Relaxed structures from a DFT study of C on Hf's site in HfZrO4 (Cmmm)

They can include metastable forms and reference structures, such as a clean host or a free molecule. Learned potentials proposed many of the starting structures, and made any amorphous part.

A periodic cell (CHf11O48Zr12, charge +2), relaxed in HSE06:
72
Lattice="6.855 -6.8707 0 -6.855 -6.8707 0 0 0 -9.7154" pbc="T T T"
O -1.331 -10.319 -9.655
O 1.306 -10.321 -9.679
Hf 3.419 -10.307 -9.697
O -2.138 -6.85 -9.712
O -4.955 -6.771 -9.653
O 2.184 -6.846 -9.708
O -1.35 -3.477 -9.704
O 1.315 -3.427 -9.692
Hf 3.404 -3.425 -9.695
O -6.317 -6.453 -9.301
Zr -0.001 -10.062 -8.09
O -3.441 -8.962 -8.066
O 3.471 -8.957 -8.078
O 0.002 -8.131 -8.08
Zr 3.481 -6.863 -8.059
O -0.012 -5.568 -8.08
O -3.43 -4.767 -8.087
O 3.446 -4.775 -8.107
Zr -0.02 -3.421 -8.053
Zr -3.376 -6.857 -8.044
O -0.188 -1.521 -7.782
O -1.315 -10.382 -6.508
O 1.309 -10.388 -6.518
O 2.136 -6.855 -6.532
O -4.783 -6.808 -6.496
O 4.806 -6.735 -6.478
Hf -3.415 -3.46 -6.454
Hf 3.414 -3.458 -6.46
Hf 0.02 -0.178 -6.454
O -2.092 -6.845 -6.448
Hf 0.02 -6.789 -6.43
O -1.356 -3.588 -6.374
O 1.339 -3.521 -6.417
O -3.424 -8.955 -4.87
O 3.393 -8.958 -4.874
O 0.019 -8.21 -4.871
Zr 3.442 -6.846 -4.862
O 0 -1.353 -4.865
O 0 -12.429 -4.816
Zr 0 -10.356 -4.85
Zr -3.451 -6.85 -4.839
O 0.036 -5.571 -4.772
O -3.458 -4.757 -4.802
O 3.401 -4.749 -4.803
Zr -0.001 -3.497 -4.81
O 4.758 -6.918 -3.277
Hf -0.002 -0.009 -3.3
Hf -3.442 -10.252 -3.214
O -1.336 -10.276 -3.218
O 1.303 -10.327 -3.185
Hf 3.411 -10.256 -3.215
Hf -0.005 -6.961 -3.218
O -4.786 -6.89 -3.221
O -2.116 -6.871 -3.204
O 2.108 -6.88 -3.215
O -1.339 -3.352 -3.182
O 1.31 -3.307 -3.16
Zr 3.436 -6.84 -1.667
O -0.224 -12.519 -1.586
Zr -0.038 -10.302 -1.579
O -3.436 -8.934 -1.571
O 3.432 -8.941 -1.573
O -0.004 -8.207 -1.554
Zr -3.443 -6.838 -1.633
O 0.011 -5.51 -1.629
O -3.454 -4.75 -1.617
O 3.43 -4.743 -1.618
Zr -0.027 -3.433 -1.551
O -0.102 -0.999 -1.38
C 6.442 -6.724 -0.665
O 5.178 -6.729 -0.149
Hf 0.026 -6.773 -0.007

A periodic cell (CHf11O48Zr12), relaxed in HSE06:
72
Lattice="6.855 -6.8707 0 -6.855 -6.8707 0 0 0 -9.7154" pbc="T T T"
O 0.275 -12.475 -8.581
Zr -0.007 -10.194 -8.113
O -3.484 -8.955 -8.1
O 3.421 -8.989 -8.066
O -0.048 -8.203 -8.1
Zr 3.473 -6.872 -8.147
O -0.049 -5.58 -8.075
O -3.463 -4.777 -8.121
O 3.403 -4.753 -8.104
Zr -0.012 -3.395 -8.096
Zr -3.374 -6.863 -8.025
O -0.002 -1.469 -7.86
O -1.336 -10.398 -6.53
O 1.301 -10.358 -6.502
O -2.115 -6.879 -6.473
Hf 0.043 -6.886 -6.46
O -4.77 -6.844 -6.486
O 4.785 -6.804 -6.498
Hf -3.437 -3.455 -6.476
Hf 3.392 -3.461 -6.48
Hf -0.005 -0.101 -6.504
O 2.083 -6.888 -6.443
O -1.372 -3.524 -6.45
O 1.333 -3.531 -6.441
O 0.015 -12.436 -4.86
Zr -0.027 -10.405 -4.857
O -3.432 -8.981 -4.858
O 3.434 -8.987 -4.858
O -0.039 -8.249 -4.857
Zr -3.476 -6.876 -4.858
Zr 3.438 -6.871 -4.858
O -0.031 -5.585 -4.859
O -3.476 -4.787 -4.858
O 3.445 -4.768 -4.859
Zr -0.03 -3.5 -4.858
O -0.002 -1.336 -4.86
Hf 0.043 -6.885 -3.256
O 2.084 -6.888 -3.273
O -1.372 -3.525 -3.267
O 1.332 -3.531 -3.275
O -1.337 -10.399 -3.186
O 1.301 -10.359 -3.212
O -2.116 -6.879 -3.243
O -4.77 -6.842 -3.23
O 4.786 -6.803 -3.219
Hf -3.437 -3.456 -3.239
Hf 3.392 -3.462 -3.236
Hf -0.006 -0.103 -3.217
O -0.002 -1.469 -1.858
O 3.423 -8.989 -1.65
Zr -3.374 -6.863 -1.69
Zr -0.009 -10.19 -1.602
O -3.484 -8.955 -1.617
O -0.05 -8.201 -1.616
Zr 3.473 -6.872 -1.569
O -0.05 -5.579 -1.641
O -3.462 -4.777 -1.595
O 3.402 -4.753 -1.612
Zr -0.012 -3.396 -1.618
O 0.267 -12.477 -1.129
C 0.774 -12.843 0
O -1.348 -10.28 0
Hf 3.448 -10.266 -0.001
O 1.338 -10.195 -0.002
O -2.181 -6.894 0
O 2.022 -6.883 -0.001
O 4.621 -6.88 0
Hf -0.011 -6.784 0
O -4.995 -6.677 -0.002
O -1.349 -3.463 0
O 1.319 -3.478 0
Hf 3.395 -3.443 0

A periodic cell (CHf11O48Zr12, charge -1, net moment 1 μB), relaxed in HSE06:
72
Lattice="6.855 -6.8707 0 -6.855 -6.8707 0 0 0 -9.7154" pbc="T T T"
C -0.627 -13.037 -9.714
O -0.262 -12.445 -8.514
Zr -0.005 -10.271 -8.122
O -3.419 -8.981 -8.065
O 3.493 -8.956 -8.093
O 0.047 -8.227 -8.09
Zr -3.442 -6.868 -8.147
Zr 3.454 -6.848 -8.063
O 0.057 -5.592 -8.088
O 3.441 -4.752 -8.109
O -3.389 -4.748 -8.106
Zr 0.013 -3.412 -8.097
O 0.004 -1.493 -7.816
O -1.306 -10.351 -6.486
O 1.341 -10.405 -6.531
Hf -0.002 -6.887 -6.468
O 2.142 -6.866 -6.49
O -4.757 -6.797 -6.501
O 4.786 -6.831 -6.473
Hf -3.393 -3.453 -6.483
Hf 3.434 -3.445 -6.474
Hf 0.023 -0.051 -6.537
O -2.06 -6.883 -6.438
O -1.334 -3.541 -6.438
O 1.371 -3.528 -6.447
O 0.01 -12.42 -4.859
Zr 0.034 -10.389 -4.858
O -3.438 -8.976 -4.858
O 3.429 -8.979 -4.858
O 0.076 -8.247 -4.858
Zr -3.414 -6.863 -4.858
Zr 3.458 -6.868 -4.858
O 0.051 -5.58 -4.858
O -3.44 -4.761 -4.858
O 3.475 -4.776 -4.858
Zr 0.03 -3.46 -4.859
O 0.02 -1.312 -4.859
O -2.06 -6.882 -3.278
O -1.334 -3.541 -3.279
O 1.371 -3.526 -3.27
O -1.306 -10.352 -3.23
O 1.341 -10.406 -3.185
Hf -0.002 -6.888 -3.247
O 2.142 -6.865 -3.225
O -4.757 -6.796 -3.216
O 4.787 -6.83 -3.243
Hf -3.393 -3.454 -3.234
Hf 3.434 -3.446 -3.241
Hf 0.024 -0.056 -3.187
O 0.003 -1.491 -1.901
O -3.419 -8.98 -1.651
Zr 3.456 -6.849 -1.652
Zr -0.005 -10.273 -1.594
O 3.493 -8.957 -1.623
O 0.047 -8.229 -1.625
Zr -3.443 -6.868 -1.569
O 0.058 -5.592 -1.628
O 3.441 -4.752 -1.607
O -3.39 -4.748 -1.61
Zr 0.014 -3.411 -1.621
O -0.262 -12.442 -1.194
Hf -3.439 -10.265 -0.001
O 1.354 -10.285 0.001
O -1.349 -10.171 0.001
O -4.59 -6.875 0
O -2.001 -6.889 0
Hf 0.041 -6.852 -0.001
O 2.192 -6.92 -0.001
O 4.922 -6.632 0.001
O -1.319 -3.47 -0.001
O 1.349 -3.452 -0.001
Hf -3.399 -3.43 0

A periodic cell (CHf11O48Zr12, charge -2), relaxed in HSE06:
72
Lattice="6.855 -6.8707 0 -6.855 -6.8707 0 0 0 -9.7154" pbc="T T T"
O -1.35 -10.283 -9.678
Hf 3.444 -10.275 -9.706
O -2.168 -6.888 -9.682
O 2.032 -6.869 -9.705
O 4.618 -6.864 -9.697
O -1.348 -3.457 -9.702
O 1.334 -3.478 -9.701
Hf 3.41 -3.448 -9.702
C -5.458 -6.275 -8.688
O 0.337 -12.492 -8.362
Zr 0.017 -10.196 -8.116
O -3.516 -8.964 -8.084
O 3.419 -8.988 -8.062
O -0.016 -8.203 -8.082
Zr 3.466 -6.872 -8.132
O -0.034 -5.573 -8.079
O -3.434 -4.765 -8.097
O 3.409 -4.753 -8.086
Zr -0.004 -3.405 -8.087
Zr -3.459 -6.884 -7.999
O 0.001 -1.488 -7.836
O -1.338 -10.367 -6.545
O 1.324 -10.327 -6.491
O 4.779 -6.813 -6.487
Hf -3.424 -3.457 -6.462
Hf 3.4 -3.46 -6.458
O -2.108 -6.85 -6.448
O 2.078 -6.865 -6.438
Hf 0.025 -6.842 -6.448
O -1.364 -3.536 -6.446
O 1.343 -3.545 -6.424
Hf 0.02 -0.133 -6.419
O -4.759 -6.928 -6.246
O -0.025 -12.407 -4.871
Zr -0.031 -10.374 -4.854
O -3.406 -8.985 -4.855
O 3.45 -8.974 -4.875
O -0.044 -8.217 -4.88
Zr 3.443 -6.865 -4.851
O -0.045 -1.375 -4.855
Zr -3.393 -6.867 -4.803
O -0.043 -5.574 -4.827
O -3.446 -4.762 -4.827
O 3.457 -4.757 -4.833
Zr -0.029 -3.466 -4.832
O -1.369 -10.203 -3.261
O 1.332 -10.228 -3.276
O 2.087 -6.882 -3.262
O 1.343 -3.509 -3.265
Hf -3.442 -10.283 -3.225
Hf 3.412 -10.28 -3.234
O -4.744 -6.868 -3.212
Hf 0.048 -6.927 -3.215
O 4.739 -6.891 -3.238
O -1.368 -3.5 -3.244
O -2.094 -6.882 -3.142
Hf 6.846 -6.865 -3.114
O -0.089 -12.243 -1.869
O 0.013 -1.466 -1.821
Zr -0.018 -10.349 -1.621
O 3.43 -8.975 -1.613
O -3.506 -8.946 -1.574
O -0.027 -8.185 -1.594
Zr 3.488 -6.857 -1.563
Zr -3.415 -6.84 -1.629
O -0.02 -5.568 -1.632
O -3.443 -4.745 -1.61
O 3.437 -4.738 -1.617
Zr -0.005 -3.372 -1.61
O -5.046 -6.506 -0.156
O 1.345 -10.255 -0.001
Hf -0.029 -6.818 -0.02

A periodic cell (CHf11O48Zr12, charge +1, net moment 1 μB), relaxed in HSE06:
72
Lattice="6.855 -6.8707 0 -6.855 -6.8707 0 0 0 -9.7154" pbc="T T T"
C 0.781 -12.841 -9.711
O -1.35 -10.282 -9.708
Hf 3.435 -10.259 -9.714
O 1.333 -10.19 -9.706
Hf -0.012 -6.858 -9.69
O 2.018 -6.892 -9.714
O -4.989 -6.677 -9.711
Hf 3.397 -3.442 -9.713
O 0.277 -12.481 -8.569
Zr -0.013 -10.197 -8.107
O -3.489 -8.961 -8.093
O 3.423 -8.992 -8.059
O -0.05 -8.201 -8.071
Zr 3.479 -6.878 -8.149
O -0.054 -5.583 -8.094
O -3.45 -4.778 -8.125
O 3.396 -4.759 -8.105
Zr -0.009 -3.404 -8.102
Zr -3.366 -6.868 -8.024
O -0.001 -1.475 -7.895
Hf -0.001 -0.078 -6.596
O -1.341 -10.403 -6.524
O 1.301 -10.362 -6.499
O -2.112 -6.868 -6.462
O -4.768 -6.84 -6.489
Hf 0.044 -6.837 -6.459
O 4.789 -6.795 -6.503
Hf -3.438 -3.465 -6.476
Hf 3.387 -3.472 -6.477
O 2.086 -6.879 -6.438
O -1.361 -3.524 -6.445
O 1.319 -3.531 -6.436
O 0.017 -12.421 -4.892
Zr -0.028 -10.355 -4.87
O -3.426 -8.984 -4.862
O 3.433 -8.99 -4.86
O -0.043 -8.241 -4.876
Zr -3.471 -6.882 -4.857
Zr 3.431 -6.878 -4.867
Zr -0.038 -3.472 -4.857
O -0.006 -1.299 -4.896
O -0.022 -5.567 -4.828
O -3.474 -4.792 -4.844
O 3.426 -4.771 -4.837
Hf 6.848 -6.869 -3.366
Hf 0.043 -6.934 -3.272
O 2.082 -6.898 -3.279
O -1.336 -10.404 -3.193
O 1.293 -10.367 -3.22
Hf 3.408 -10.318 -3.236
O -4.795 -6.881 -3.217
O -2.114 -6.883 -3.242
O 4.815 -6.84 -3.199
O -1.364 -3.491 -3.238
O 1.313 -3.44 -3.231
Hf 3.4 -3.444 -3.229
O 0.071 -1.441 -1.809
Zr -3.37 -6.863 -1.682
Zr -0.012 -10.218 -1.594
O -3.475 -8.952 -1.606
O 3.407 -8.986 -1.648
O -0.048 -8.222 -1.619
Zr 3.457 -6.871 -1.565
O -0.047 -5.619 -1.637
O -3.458 -4.777 -1.596
O 3.391 -4.756 -1.619
Zr -0.021 -3.586 -1.613
O 0.272 -12.466 -1.119
O -2.174 -6.904 -0.002
O 4.626 -6.899 -0.009
O 1.31 -3.497 -0.017
O -1.343 -3.443 -0.026

A periodic cell (CHf11O48Zr12, charge +1, net moment 1 μB), relaxed in HSE06:
72
Lattice="6.855 -6.8707 0 -6.855 -6.8707 0 0 0 -9.7154" pbc="T T T"
O -1.332 -10.296 -9.661
O 1.317 -10.342 -9.691
O -2.017 -6.867 -9.704
O 2.173 -6.859 -9.713
O -4.626 -6.791 -9.695
O -1.336 -3.469 -9.698
Hf -3.43 -3.448 -9.704
O 1.323 -3.418 -9.702
Hf 3.409 -3.42 -9.706
O 0.059 -13.156 -9.167
Zr 0.01 -10.09 -8.1
O -3.42 -8.987 -8.061
O 3.473 -8.964 -8.085
O 0.043 -8.156 -8.075
Zr -3.436 -6.869 -8.123
Zr 3.46 -6.868 -8.081
O 0.035 -5.567 -8.077
O -3.39 -4.754 -8.086
O 3.44 -4.775 -8.115
Zr -0.001 -3.429 -8.052
O -0.1 -1.537 -7.745
O -1.299 -10.403 -6.509
O 1.321 -10.416 -6.519
O 2.144 -6.858 -6.533
O -4.782 -6.793 -6.489
O 4.818 -6.747 -6.505
Hf -3.399 -3.471 -6.461
Hf 3.427 -3.462 -6.467
O -2.059 -6.849 -6.424
Hf -0.004 -6.799 -6.434
O -1.338 -3.581 -6.377
O 1.356 -3.535 -6.407
Hf 0.032 -0.171 -6.425
O -3.428 -8.965 -4.88
O 3.407 -8.966 -4.881
O 0.041 -8.228 -4.881
Zr 3.457 -6.854 -4.881
O -0.01 -12.435 -4.768
Zr 0.015 -10.369 -4.849
Zr -3.413 -6.854 -4.844
O 0.048 -5.566 -4.78
O -3.45 -4.755 -4.807
O 3.428 -4.755 -4.809
Zr 0.015 -3.492 -4.815
O -0.002 -1.35 -4.834
O -2.075 -6.882 -3.256
O 2.09 -6.881 -3.277
O 4.747 -6.937 -3.273
O 1.314 -10.352 -3.183
Hf -3.432 -10.251 -3.22
O -1.327 -10.264 -3.232
Hf 3.424 -10.265 -3.218
Hf -0.032 -6.968 -3.237
O -4.787 -6.892 -3.2
O -1.324 -3.349 -3.183
O 1.315 -3.291 -3.157
Hf 0.006 -0.02 -3.237
Zr 3.364 -6.845 -1.705
O -0.346 -12.469 -1.569
Zr -0.041 -10.288 -1.586
O -3.384 -8.959 -1.59
O 3.405 -8.949 -1.585
O 0.031 -8.21 -1.569
Zr -3.457 -6.848 -1.562
O 0.036 -5.509 -1.636
O -3.394 -4.737 -1.63
O 3.393 -4.741 -1.634
Zr -0.025 -3.463 -1.551
O -0.16 -0.915 -1.288
C 6.287 -6.635 -0.614
O 4.966 -6.715 -0.205
Hf 0.023 -6.786 -0.001

A periodic cell (CHf11O48Zr12, charge +4), relaxed in DD-RSH-CAM:
72
Lattice="6.855 -6.8707 0 -6.855 -6.8707 0 0 0 -9.7154" pbc="T T T"
O 1.282 -10.352 -9.661
O -1.319 -10.303 -9.661
Hf 3.41 -10.311 -9.692
O -2.121 -6.838 -9.704
O 2.122 -6.837 -9.709
O -1.331 -3.439 -9.69
Hf 3.416 -3.423 -9.691
O -4.908 -7.077 -9.327
O -6.165 -6.929 -8.851
Zr -0.01 -10.012 -8.077
O 3.422 -8.945 -8.1
O -0.019 -8.073 -8.079
Zr 3.399 -6.858 -8.056
O -0.004 -5.5 -8.072
O -3.393 -4.767 -8.07
O 3.43 -4.778 -8.102
Zr 0.024 -3.463 -8.105
O 0.226 -1.215 -8.143
O -3.334 -8.977 -8.048
Zr -3.261 -6.864 -7.979
O -1.293 -10.376 -6.495
Hf -3.418 -10.31 -6.457
O 1.31 -10.331 -6.51
O 2.146 -6.845 -6.509
O 4.854 -6.829 -6.548
Hf -3.418 -3.426 -6.462
O 1.325 -3.409 -6.46
O -1.299 -3.318 -6.481
O -4.733 -6.82 -6.445
O -2.043 -6.842 -6.363
Hf 0.05 -6.783 -6.411
Hf 0.073 -0.091 -6.389
O 0.016 -12.427 -4.884
O 0.015 -8.182 -4.86
Zr 3.519 -6.856 -4.873
Zr 0.002 -10.286 -4.843
O -3.406 -8.96 -4.844
O 3.391 -8.958 -4.847
Zr -3.449 -6.855 -4.823
O 0.003 -5.519 -4.803
O 3.414 -4.762 -4.828
O -3.41 -4.749 -4.834
Zr 0 -3.453 -4.833
O 0.02 -1.284 -4.848
Hf 0.021 -13.671 -3.33
O 2.07 -6.865 -3.304
O 1.283 -10.395 -3.179
O -1.319 -10.325 -3.203
Hf 3.403 -10.289 -3.217
O -4.805 -6.856 -3.174
O -2.124 -6.868 -3.168
Hf -0.025 -6.894 -3.244
O 4.751 -6.855 -3.246
O -1.338 -3.373 -3.212
Hf 3.41 -3.42 -3.218
O 1.293 -3.309 -3.189
Zr 3.261 -6.857 -1.718
Zr -0.042 -10.208 -1.565
O 3.375 -8.956 -1.595
O -3.423 -8.948 -1.583
O 0.017 -8.173 -1.572
Zr -3.393 -6.869 -1.631
O 0.009 -5.51 -1.637
O -3.466 -4.78 -1.584
O 3.402 -4.764 -1.607
Zr -0.05 -3.469 -1.593
O -0.294 -12.656 -1.428
O -0.32 -1.07 -1.444
C 6.048 -6.866 -0.944
O 5.006 -6.853 -0.23
Hf 0.004 -6.756 -0.004
O 1.309 -3.41 -0.009

A periodic cell (CHf11O48Zr12, charge +3, net moment 1 μB), relaxed in DD-RSH-CAM:
72
Lattice="6.855 -6.8707 0 -6.855 -6.8707 0 0 0 -9.7154" pbc="T T T"
O -1.336 -10.31 -9.666
O 1.29 -10.333 -9.678
Hf 3.414 -10.308 -9.691
Hf 0.028 -6.775 -9.703
O 2.149 -6.85 -9.707
O 1.298 -3.421 -9.711
Hf 3.39 -3.432 -9.695
O -4.896 -6.668 -9.365
O -6.016 -6.263 -8.887
Zr -0.012 -10.043 -8.086
O -3.407 -8.955 -8.075
O 3.451 -8.958 -8.088
O -0.015 -8.113 -8.073
O -0.025 -5.563 -8.077
O -3.378 -4.769 -8.074
O 3.44 -4.778 -8.112
Zr -0.036 -3.405 -8.074
Zr -3.197 -6.864 -7.966
Zr 3.441 -6.868 -8.046
O -0.144 -1.481 -7.882
Hf 0.096 -0.153 -6.562
O -1.316 -10.37 -6.508
O 1.301 -10.371 -6.52
O -4.697 -6.859 -6.474
O 2.16 -6.856 -6.524
O 4.839 -6.756 -6.528
Hf -3.419 -3.457 -6.453
Hf 3.405 -3.452 -6.463
Hf 0.07 -6.775 -6.416
O -1.347 -3.537 -6.393
O 1.326 -3.51 -6.441
O -2.029 -6.843 -6.345
O 0.013 -12.43 -4.876
Zr -0.008 -10.332 -4.858
O -3.428 -8.966 -4.856
O 3.407 -8.962 -4.859
O 0.025 -8.208 -4.872
Zr 3.533 -6.85 -4.889
O 0.029 -1.323 -4.922
Zr -3.469 -6.859 -4.825
O 0.037 -5.557 -4.777
O -3.469 -4.761 -4.809
O 3.417 -4.753 -4.817
Zr -0.005 -3.479 -4.833
Hf -6.833 -6.866 -3.413
Hf -0.007 -6.952 -3.254
O 2.084 -6.886 -3.301
O 4.755 -6.894 -3.259
O 1.281 -10.364 -3.185
Hf -3.454 -10.271 -3.219
O -1.335 -10.294 -3.213
Hf 3.401 -10.275 -3.219
O -4.799 -6.878 -3.186
O -2.112 -6.878 -3.182
O -1.342 -3.377 -3.197
O 1.294 -3.313 -3.173
Zr 3.275 -6.855 -1.722
Zr -3.372 -6.845 -1.654
Zr -0.051 -10.237 -1.576
O -3.459 -8.93 -1.565
O 3.387 -8.95 -1.588
O 0.013 -8.201 -1.569
O 0.023 -5.543 -1.636
O -3.471 -4.769 -1.596
O 3.393 -4.754 -1.62
Zr -0.041 -3.518 -1.575
O -0.324 -12.596 -1.536
O -0.262 -1.006 -1.42
C 6.072 -6.798 -0.984
O 5.032 -6.781 -0.258
O -2.111 -6.859 -0.005
O -1.355 -3.487 -0.009

A periodic cell (CHf11O48Zr12, charge +2), relaxed in DD-RSH-CAM:
72
Lattice="6.855 -6.8707 0 -6.855 -6.8707 0 0 0 -9.7154" pbc="T T T"
O -1.328 -10.304 -9.657
O 1.301 -10.313 -9.678
Hf 3.419 -10.303 -9.695
O -2.151 -6.85 -9.71
O -4.964 -6.776 -9.671
O 2.192 -6.844 -9.704
O -1.345 -3.471 -9.702
O 1.312 -3.435 -9.694
Hf 3.403 -3.425 -9.694
O -6.312 -6.489 -9.34
Zr -0.002 -10.044 -8.088
O -3.45 -8.966 -8.068
O 3.468 -8.958 -8.078
O 0.003 -8.119 -8.082
O -0.008 -5.568 -8.077
O -3.442 -4.762 -8.085
O 3.451 -4.773 -8.102
Zr -0.017 -3.424 -8.052
Zr -3.402 -6.857 -8.048
Zr 3.45 -6.862 -8.032
O -0.147 -1.53 -7.763
O -1.313 -10.361 -6.506
O 1.304 -10.367 -6.513
O 2.128 -6.853 -6.52
O -4.789 -6.815 -6.488
O -2.104 -6.846 -6.46
O 4.793 -6.761 -6.468
Hf -3.415 -3.457 -6.452
Hf 3.409 -3.454 -6.457
Hf 0.002 -6.789 -6.427
O -1.35 -3.585 -6.378
O 1.334 -3.534 -6.41
Hf 0.008 -0.196 -6.431
O -3.427 -8.959 -4.865
O 3.396 -8.962 -4.863
O 0.014 -8.2 -4.863
O -0.003 -12.422 -4.826
Zr -0.003 -10.35 -4.85
Zr -3.446 -6.85 -4.844
Zr 3.437 -6.847 -4.844
O 0.025 -5.576 -4.775
O -3.461 -4.754 -4.809
O 3.412 -4.748 -4.808
Zr -0.004 -3.5 -4.808
O -0.002 -1.356 -4.841
Hf 0.007 -13.727 -3.297
O 4.761 -6.902 -3.277
Hf -3.442 -10.262 -3.213
O -1.33 -10.281 -3.218
O 1.297 -10.325 -3.188
Hf 3.412 -10.265 -3.212
Hf 0.002 -6.953 -3.216
O -4.779 -6.879 -3.236
O -2.12 -6.872 -3.202
O 2.114 -6.877 -3.203
O -1.334 -3.374 -3.182
O 1.306 -3.338 -3.164
Zr 3.455 -6.839 -1.656
O -0.203 -12.516 -1.59
Zr -0.039 -10.292 -1.576
O -3.442 -8.941 -1.576
O 3.437 -8.945 -1.577
O -0.006 -8.199 -1.552
Zr -3.442 -6.84 -1.645
O 0.005 -5.513 -1.621
O -3.458 -4.746 -1.611
O 3.437 -4.741 -1.612
Zr -0.026 -3.445 -1.552
O -0.087 -0.986 -1.415
C 6.465 -6.727 -0.701
O 5.207 -6.73 -0.194
Hf 0.021 -6.769 -0.004

A periodic cell (CHf11O48Zr12, charge +1, net moment 1 μB), relaxed in DD-RSH-CAM:
72
Lattice="6.855 -6.8707 0 -6.855 -6.8707 0 0 0 -9.7154" pbc="T T T"
O -1.325 -10.278 -9.661
O 1.306 -10.335 -9.69
O -1.996 -6.869 -9.698
O 2.182 -6.861 -9.711
O -4.583 -6.811 -9.697
Hf 0.031 -6.787 -9.709
Hf -3.431 -3.453 -9.703
O -1.332 -3.469 -9.697
O 1.319 -3.423 -9.703
Hf 3.409 -3.42 -9.705
O -0.009 -13.158 -9.176
Zr 0.009 -10.067 -8.094
O -3.419 -8.991 -8.06
O 3.474 -8.965 -8.089
O 0.049 -8.144 -8.072
Zr -3.43 -6.87 -8.128
Zr 3.449 -6.865 -8.068
O 0.04 -5.568 -8.071
O -3.397 -4.753 -8.084
O 3.45 -4.774 -8.114
Zr 0 -3.427 -8.052
O -0.069 -1.541 -7.73
O -1.295 -10.391 -6.511
O 1.317 -10.405 -6.523
O 2.152 -6.859 -6.53
O -4.77 -6.805 -6.488
O 4.821 -6.77 -6.503
Hf -3.399 -3.471 -6.461
Hf 3.425 -3.462 -6.465
O -2.06 -6.851 -6.418
Hf -0.006 -6.799 -6.429
O -1.333 -3.574 -6.378
O 1.351 -3.54 -6.404
Hf 0.041 -0.191 -6.401
Zr 0.016 -10.364 -4.855
O -3.435 -8.968 -4.876
O 3.413 -8.972 -4.876
O 0.047 -8.226 -4.877
Zr 3.468 -6.856 -4.878
O -0.006 -12.434 -4.78
Zr -3.415 -6.856 -4.843
O 0.05 -5.564 -4.787
O -3.455 -4.754 -4.813
O 3.438 -4.756 -4.815
Zr 0.015 -3.497 -4.812
O 0.003 -1.348 -4.805
Hf -0.03 -6.963 -3.251
O -2.075 -6.884 -3.262
O 2.094 -6.881 -3.287
O 4.744 -6.923 -3.273
O 1.306 -10.353 -3.186
Hf -3.432 -10.26 -3.223
O -1.32 -10.262 -3.237
Hf 3.422 -10.275 -3.216
Hf -6.841 -6.869 -3.228
O -4.777 -6.881 -3.188
O -1.321 -3.368 -3.181
O 1.31 -3.311 -3.155
Zr 3.354 -6.849 -1.708
O -0.371 -12.455 -1.565
Zr -0.045 -10.27 -1.588
O -3.38 -8.967 -1.596
O 3.401 -8.956 -1.589
O 0.036 -8.202 -1.578
Zr -3.436 -6.853 -1.553
O 0.04 -5.521 -1.634
O -3.393 -4.737 -1.627
O 3.39 -4.739 -1.634
Zr -0.026 -3.496 -1.552
O -0.194 -0.883 -1.3
C 6.245 -6.62 -0.639
O 4.936 -6.707 -0.237

A periodic cell (CHf11O48Zr12), relaxed in DD-RSH-CAM:
72
Lattice="6.855 -6.8707 0 -6.855 -6.8707 0 0 0 -9.7154" pbc="T T T"
C 0.795 -12.83 -9.714
O 0.297 -12.47 -8.593
Zr -0.002 -10.189 -8.12
O -3.482 -8.959 -8.099
O 3.423 -8.992 -8.069
O -0.046 -8.201 -8.098
Zr 3.454 -6.875 -8.146
O -0.049 -5.59 -8.072
O -3.452 -4.773 -8.116
O 3.404 -4.751 -8.102
Zr -0.006 -3.407 -8.091
Zr -3.379 -6.864 -8.024
O 0.005 -1.488 -7.83
O -1.328 -10.391 -6.531
O 1.299 -10.352 -6.501
O -2.126 -6.877 -6.474
Hf 0.037 -6.89 -6.455
O -4.772 -6.845 -6.481
O 4.773 -6.813 -6.502
Hf -3.432 -3.452 -6.477
Hf 3.395 -3.458 -6.48
Hf -0.011 -0.102 -6.499
O 2.08 -6.884 -6.436
O -1.363 -3.527 -6.447
O 1.332 -3.54 -6.437
O 0.003 -12.434 -4.859
Zr -0.025 -10.406 -4.858
O -3.432 -8.983 -4.858
O 3.433 -8.989 -4.858
O -0.046 -8.243 -4.858
Zr -3.479 -6.877 -4.857
Zr 3.435 -6.874 -4.858
O -0.038 -5.585 -4.859
O -3.478 -4.784 -4.858
O 3.455 -4.768 -4.858
Zr -0.028 -3.501 -4.858
O -0.007 -1.327 -4.859
Hf 0.036 -6.888 -3.262
O 2.08 -6.883 -3.28
O -1.364 -3.527 -3.27
O 1.333 -3.539 -3.279
O -1.328 -10.391 -3.186
O 1.299 -10.352 -3.215
O -2.126 -6.877 -3.241
O -4.773 -6.844 -3.234
O 4.773 -6.813 -3.216
Hf -3.432 -3.452 -3.239
Hf 3.395 -3.458 -3.236
Hf -0.011 -0.105 -3.22
O 0.004 -1.487 -1.885
Zr -3.381 -6.864 -1.691
Zr -0.003 -10.188 -1.595
O -3.481 -8.959 -1.617
O 3.423 -8.992 -1.647
O -0.046 -8.201 -1.619
Zr 3.455 -6.875 -1.57
O -0.049 -5.589 -1.644
O -3.452 -4.773 -1.6
O 3.404 -4.751 -1.615
Zr -0.006 -3.406 -1.625
O 0.292 -12.471 -1.117
O -1.342 -10.273 0
Hf 3.455 -10.266 -0.001
O 1.343 -10.191 -0.001
O -2.195 -6.893 0
O 2.007 -6.88 -0.001
O 4.589 -6.879 0
Hf -0.02 -6.785 0
O -4.981 -6.651 -0.001
O -1.336 -3.464 0
O 1.317 -3.477 -0.001
Hf 3.399 -3.442 0
